Relaxed structures: NaC2O2

The amount of N in NaC2O2 was varied, by putting it in place of one O atom (4-fold site) in cells of 40 and 20 atoms. In each cell the atoms and the lattice relaxed.

NaC2O2 (P21/c), relaxed in HSE06:
{"group": "P2_1/c", "cell": {"a": 3.519, "b": 6.868, "c": 10.41, "beta": 92.28}, "sites": [["C", "4e", 0.3932, 0.6401, 0.5017], ["C", "4e", 0.4072, 0.0137, 0.9049], ["Na", "4e", 0.2011, 0.0539, 0.351], ["O", "4e", 0.2702, 0.69, 0.0077], ["O", "4e", 0.2982, 0.0367, 0.7905]]}

N substituting for O (4-fold site) in NaC2O2 (P21/c), 6.25% N, spin-polarized, relaxed in HSE06:
40
Lattice="7.0512 0.0084 -0.031 3.5169 -6.9496 -0.0385 -3.0953 -0.039 -10.3926" pbc="T T T"
C 1.802 -1.015 -10.383
N 1.349 -2.167 -10.305
O 4.905 -2.149 -10.292
C -1.713 -0.991 -10.343
C -1.069 -0.087 -9.389
C 2.466 -0.04 -9.434
Na -0.379 -3.239 -8.891
Na 3.209 -3.233 -8.908
O -0.762 -0.182 -8.186
O 2.771 -0.132 -8.24
O 4.874 -3.763 -7.405
O 1.364 -3.731 -7.411
Na 4.478 -6.57 -6.778
Na 8.019 -6.587 -6.778
C 1.692 -3.579 -6.219
C 5.214 -3.597 -6.217
O 2.76 -5.628 -5.294
O 6.298 -5.636 -5.303
C 2.339 -4.454 -5.241
C 5.873 -4.465 -5.243
C 1.609 -2.52 -5.213
C 5.136 -2.532 -5.218
O 4.711 -1.36 -5.16
O 1.187 -1.347 -5.154
C 2.26 -3.393 -4.238
C 5.793 -3.401 -4.241
Na -0.529 -0.408 -3.673
Na 2.977 -0.409 -3.675
O 6.128 -3.24 -3.053
O 2.598 -3.235 -3.049
O 8.233 -6.775 -2.27
O 4.691 -6.767 -2.23
Na 4.288 -3.934 -1.589
Na 7.829 -3.76 -1.558
C 8.55 -6.85 -1.077
C 5.01 -6.88 -1.029
O 2.549 -4.787 -0.18
O 6.108 -4.82 -0.168
C 5.663 -5.983 -0.079
C 9.173 -5.96 -0.128

N substituting for O (4-fold site) in NaC2O2 (P21/c), 6.25% N, spin-polarized, relaxed in PBEsol:
40
Lattice="6.9678 0.0018 0.0161 3.4818 -6.9242 -0.0323 -3.1268 -0.0616 -10.3998" pbc="T T T"
N 1.265 -2.225 -10.261
C 1.708 -1.069 -10.346
C -1.765 -1.016 -10.335
O 4.767 -2.19 -10.228
C -1.099 -0.109 -9.384
C 2.389 -0.071 -9.401
Na 3.074 -3.251 -8.879
Na -0.441 -3.238 -8.878
O -0.774 -0.211 -8.178
O 2.715 -0.155 -8.206
O 1.25 -3.846 -7.378
O 4.72 -3.85 -7.367
Na 4.397 -6.518 -6.76
Na 7.909 -6.525 -6.742
C 1.61 -3.63 -6.194
C 5.087 -3.629 -6.185
O 2.725 -5.65 -5.234
O 6.213 -5.647 -5.241
C 2.295 -4.471 -5.196
C 5.782 -4.468 -5.195
C 1.548 -2.526 -5.22
C 5.025 -2.526 -5.211
O 1.121 -1.345 -5.181
O 4.592 -1.349 -5.163
C 2.231 -3.367 -4.223
C 5.721 -3.365 -4.22
Na -0.553 -0.48 -3.657
Na 2.9 -0.463 -3.65
O 2.591 -3.151 -3.039
O 6.088 -3.146 -3.039
O 8.099 -6.756 -2.232
O 4.606 -6.736 -2.223
Na 4.261 -3.878 -1.569
Na 7.742 -3.722 -1.522
C 4.942 -6.852 -1.018
C 8.433 -6.835 -1.038
O 6.068 -4.78 -0.169
O 2.524 -4.749 -0.194
C 5.617 -5.95 -0.071
C 9.071 -5.935 -0.091

N substituting for O (4-fold site) in NaC2O2 (P21/c), 6.25% N, spin-polarized, relaxed in r2SCAN:
40
Lattice="6.9739 0.0167 0.0323 3.4699 -6.8554 -0.0073 -3.1541 -0.0431 -10.2658" pbc="T T T"
N 1.203 -2.172 -10.208
C -1.807 -0.989 -10.23
O 4.715 -2.138 -10.137
C -1.112 -0.137 -9.256
C 2.386 -0.102 -9.27
Na -0.495 -3.113 -8.735
Na 3.043 -3.105 -8.732
O -0.763 -0.312 -8.066
O 2.734 -0.271 -8.09
O 1.22 -3.787 -7.289
O 4.687 -3.801 -7.258
Na 4.397 -6.433 -6.658
Na 7.901 -6.436 -6.629
C 1.588 -3.576 -6.109
C 5.065 -3.578 -6.083
O 2.718 -5.586 -5.161
O 6.214 -5.579 -5.152
C 2.28 -4.414 -5.12
C 5.772 -4.409 -5.102
C 1.526 -2.478 -5.135
C 5.008 -2.477 -5.113
O 1.091 -1.306 -5.091
O 4.566 -1.307 -5.065
C 2.218 -3.315 -4.148
C 5.713 -3.308 -4.13
Na -0.588 -0.46 -3.596
Na 2.878 -0.444 -3.577
O 2.589 -3.103 -2.97
O 6.088 -3.09 -2.955
O 4.56 -6.551 -2.163
O 8.053 -6.538 -2.168
Na 4.263 -3.927 -1.549
Na 7.754 -3.763 -1.48
C 4.912 -6.733 -0.973
C 8.41 -6.697 -0.988
O 2.556 -4.705 -0.093
O 6.082 -4.725 -0.07
C 5.614 -5.884 -0.003
C 9.083 -5.865 -0.013
C 4.824 -0.981 0.014

N substituting for O (4-fold site) in NaC2O2 (P21/c), 12.5% N, spin-polarized, relaxed in HSE06:
20
Lattice="3.5387 0.0028 -0.0233 0.0054 7.0197 0.0461 -0.4559 0.0695 10.3978" pbc="T T T"
C 1.375 6.052 0.117
N 0.922 4.904 0.229
C 2.024 0.046 0.988
Na 2.75 3.68 1.511
O 2.305 0.018 2.189
O 0.915 3.243 3.044
Na 0.516 0.454 3.693
C 1.256 3.427 4.229
O 2.33 1.395 5.175
C 1.913 2.57 5.217
C 1.186 4.509 5.211
O 0.768 5.684 5.255
C 1.845 3.654 6.199
Na 2.573 6.623 6.747
O 2.19 3.838 7.381
O 0.771 0.158 8.179
Na 0.334 3.209 8.893
C 1.073 0.133 9.378
O 2.134 2.231 10.179
C 1.693 1.056 10.297

N substituting for O (4-fold site) in NaC2O2 (P21/c), 12.5% N, spin-polarized, relaxed in PBEsol:
20
Lattice="3.4974 -0.0001 0.0005 -0.0004 6.996 0.0639 -0.3819 0.0958 10.3865" pbc="T T T"
C 1.349 6.007 0.166
N 0.906 4.855 0.295
C 2.022 0.058 1
Na 2.698 3.668 1.538
O 2.325 0.053 2.203
O 0.861 3.132 3.08
Na 0.549 0.514 3.695
C 1.236 3.379 4.253
O 2.357 1.376 5.235
C 1.188 4.506 5.202
O 0.764 5.689 5.227
C 1.932 2.558 5.259
C 1.884 3.685 6.208
Na 2.573 6.553 6.775
O 2.257 3.931 7.382
O 0.795 0.152 8.17
Na 0.41 3.311 8.903
C 1.11 0.144 9.372
O 2.188 2.266 10.142
C 1.746 1.087 10.277

N substituting for O (4-fold site) in NaC2O2 (P21/c), 12.5% N, spin-polarized, relaxed in r2SCAN:
20
Lattice="3.4978 0.0092 0.0088 0.0183 6.9499 0.0453 -0.3572 0.0677 10.262" pbc="T T T"
C 1.355 5.976 0.108
N 0.895 4.829 0.202
C 2.057 6.96 1.043
Na 2.698 3.703 1.528
O 2.378 6.884 2.237
O 0.878 3.119 3.019
Na 0.577 0.498 3.644
C 1.257 3.356 4.19
C 1.208 4.474 5.143
O 2.387 1.359 5.158
C 1.956 2.534 5.186
O 0.776 5.649 5.173
C 1.909 3.653 6.139
Na 2.584 6.514 6.697
O 2.291 3.889 7.308
O 0.776 0.257 8.07
Na 0.458 3.157 8.769
C 1.117 0.173 9.262
O 2.248 2.226 10.092
C 1.785 1.056 10.194
